Relaxed structures: Ti6Pb2O

In Ti6Pb2O, a fraction x of the Ti atoms was replaced by V. Every composition used one cell of 9 atoms with 6 of these sites, and the atoms and the lattice relaxed.

Ti5VPb2O (Cm), relaxed in PBEsol (VASP):
{"group": "Cm", "cell": {"a": 9.97, "b": 6.079, "c": 4.694, "beta": 92.14}, "sites": [["O", "2a", 0.4981, 0.5, 0.0037], ["Pb", "2a", 0.1606, 0.5, 0.7597], ["Pb", "2a", 0.3393, 0, 0.2376], ["Ti", "2a", 0.1516, 0, 0.726], ["Ti", "4b", 0.0913, 0.241, 0.2554], ["Ti", "4b", 0.4081, 0.262, 0.7395], ["V", "2a", 0.3516, 0.5, 0.2832]]}

Ti3V3Pb2O (P1), relaxed in PBEsol (VASP):
9
Lattice="6.1258 0.0168 -0.0101 -3.0485 4.8567 -0.1278 -0.0092 -0.1236 4.5725" pbc="T T T"
O 3.089 4.85 -0.138
Pb -0.01 3.344 0.974
Ti 1.442 0.916 1.165
Ti 4.707 0.93 1.169
V 3.109 3.388 1.216
V -1.679 3.836 3.22
V -0.01 1.365 3.27
Ti 1.633 3.833 3.266
Pb 3.069 1.41 3.457

V6Pb2O (P-3m1), relaxed in r2SCAN (VASP):
{"group": "P-3m1", "cell": {"a": 5.816, "c": 4.492}, "sites": [["O", "1a", 0, 0, 0], ["Pb", "2d", "1/3", "2/3", 0.2241], ["V", "6i", 0.156, 0.3121, 0.7195]]}
